Relaxed structures: Ta2RuFe3

One point defect at a time was put into Ta2RuFe3: Fe vacancy; Ru-on-Fe antisite; Ta-on-Ru antisite. The perfect cell has 36 atoms. Its lattice was held, and the atoms relaxed.

Ta2RuFe3 (P63/mmc), spin-polarized, relaxed in PBEsol:
{"group": "P6_3/mmc", "cell": {"a": 4.762, "c": 7.931}, "sites": [["Fe", "6h", 0.1753, 0.3505, 0.75], ["Ru", "2a", 0, 0, 0], ["Ta", "4f", "1/3", "2/3", 0.0695]]}

A neutral Fe vacancy in Ta2RuFe3 (P63/mmc), 36-atom cell, spin-polarized, relaxed in r2SCAN:
{"group": "Amm2", "cell": {"a": 8.164, "b": 14.605, "c": 8.432}, "sites": [["Fe", "2a", 0, 0, 0.1699], ["Fe", "4d", 0, 0.0813, 0.9228], ["Fe", "4d", 0, 0.0859, 0.4194], ["Fe", "4d", 0, 0.167, 0.6631], ["Fe", "4d", 0, 0.249, 0.419], ["Fe", "4e", 0.5, 0.0797, 0.7267], ["Fe", "4e", 0.5, 0.085, 0.2506], ["Fe", "4e", 0.5, 0.1666, 0.0044], ["Fe", "4e", 0.5, 0.2487, 0.2482], ["Ru", "4c", 0.2609, 0, 0.3491], ["Ru", "8f", 0.2534, 0.165, 0.8309], ["Ta", "4c", 0.184, 0, 0.6682], ["Ta", "4c", 0.3105, 0, 0.9997], ["Ta", "8f", 0.19, 0.166, 0.1663], ["Ta", "8f", 0.3056, 0.1674, 0.4976]]}

A neutral Fe vacancy in Ta2RuFe3 (P63/mmc), 36-atom cell, spin-polarized, relaxed in PBEsol (doubtful):
{"group": "Amm2", "cell": {"a": 7.931, "b": 14.285, "c": 8.247}, "sites": [["Fe", "2a", 0, 0, 0.1707], ["Fe", "4d", 0, 0.0796, 0.9254], ["Fe", "4d", 0, 0.0875, 0.4213], ["Fe", "4d", 0, 0.1671, 0.6593], ["Fe", "4d", 0, 0.2475, 0.4188], ["Fe", "4e", 0.5, 0.077, 0.7298], ["Fe", "4e", 0.5, 0.0863, 0.2496], ["Fe", "4e", 0.5, 0.1618, 0.0087], ["Fe", "4e", 0.5, 0.2456, 0.2446], ["Ru", "4c", 0.2606, 0, 0.3433], ["Ru", "8f", 0.2533, 0.1656, 0.8326], ["Ta", "4c", 0.1803, 0, 0.6678], ["Ta", "4c", 0.3178, 0, 0.0007], ["Ta", "8f", 0.1802, 0.1667, 0.1654], ["Ta", "8f", 0.3172, 0.1683, 0.4975]]}

A neutral Ru-on-Fe antisite in Ta2RuFe3 (P63/mmc), 36-atom cell, spin-polarized, relaxed in r2SCAN:
{"group": "Amm2", "cell": {"a": 8.164, "b": 14.605, "c": 8.432}, "sites": [["Fe", "2a", 0, 0, 0.1595], ["Fe", "4d", 0, 0.0815, 0.9186], ["Fe", "4d", 0, 0.0856, 0.4186], ["Fe", "4d", 0, 0.1665, 0.6611], ["Fe", "4d", 0, 0.2479, 0.4176], ["Fe", "4e", 0.5, 0.0819, 0.7559], ["Fe", "4e", 0.5, 0.0855, 0.2452], ["Fe", "4e", 0.5, 0.1678, 0.0043], ["Fe", "4e", 0.5, 0.2478, 0.248], ["Ru", "2b", 0.5, 0, 0.5076], ["Ru", "4c", 0.2479, 0, 0.3278], ["Ru", "8f", 0.2496, 0.1669, 0.8329], ["Ta", "4c", 0.1856, 0, 0.6684], ["Ta", "4c", 0.31, 0, 0.9991], ["Ta", "8f", 0.1904, 0.1667, 0.1671], ["Ta", "8f", 0.3098, 0.166, 0.501]]}

A neutral Ru-on-Fe antisite in Ta2RuFe3 (P63/mmc), 36-atom cell, spin-polarized, relaxed in PBEsol (doubtful):
{"group": "Amm2", "cell": {"a": 7.931, "b": 14.285, "c": 8.247}, "sites": [["Fe", "2a", 0, 0, 0.1549], ["Fe", "4d", 0, 0.0791, 0.9201], ["Fe", "4d", 0, 0.0876, 0.4206], ["Fe", "4d", 0, 0.1665, 0.6578], ["Fe", "4d", 0, 0.2452, 0.4213], ["Fe", "4e", 0.5, 0.0807, 0.7563], ["Fe", "4e", 0.5, 0.088, 0.2417], ["Fe", "4e", 0.5, 0.1693, 0.0082], ["Fe", "4e", 0.5, 0.2464, 0.2463], ["Ru", "2b", 0.5, 0, 0.5094], ["Ru", "4c", 0.2445, 0, 0.3286], ["Ru", "8f", 0.2465, 0.1668, 0.8333], ["Ta", "4c", 0.1782, 0, 0.6661], ["Ta", "4c", 0.3181, 0, 0.9987], ["Ta", "8f", 0.1805, 0.1666, 0.1671], ["Ta", "8f", 0.3172, 0.1677, 0.5006]]}

A neutral Ta-on-Ru antisite in Ta2RuFe3 (P63/mmc), 36-atom cell, spin-polarized, relaxed in r2SCAN:
{"group": "P-31m", "cell": {"a": 8.432, "c": 8.164}, "sites": [["Fe", "6k", 0, 0.173, 0.2527], ["Fe", "12l", 0.1626, 0.4957, 0.2508], ["Ru", "1b", 0, 0, 0.5], ["Ru", "2c", "1/3", "2/3", 0], ["Ru", "2d", "1/3", "2/3", 0.5], ["Ta", "1a", 0, 0, 0], ["Ta", "6k", 0, 0.333, 0.561], ["Ta", "6k", 0, 0.3382, 0.9397]]}

A neutral Ta-on-Ru antisite in Ta2RuFe3 (P63/mmc), 36-atom cell, spin-polarized, relaxed in PBEsol:
{"group": "P-31m", "cell": {"a": 8.247, "c": 7.931}, "sites": [["Fe", "6k", 0, 0.1768, 0.2533], ["Fe", "12l", 0.159, 0.4911, 0.2504], ["Ru", "1b", 0, 0, 0.5], ["Ru", "2c", "1/3", "2/3", 0], ["Ru", "2d", "1/3", "2/3", 0.5], ["Ta", "1a", 0, 0, 0], ["Ta", "6k", 0, 0.334, 0.568], ["Ta", "6k", 0, 0.3387, 0.9304]]}
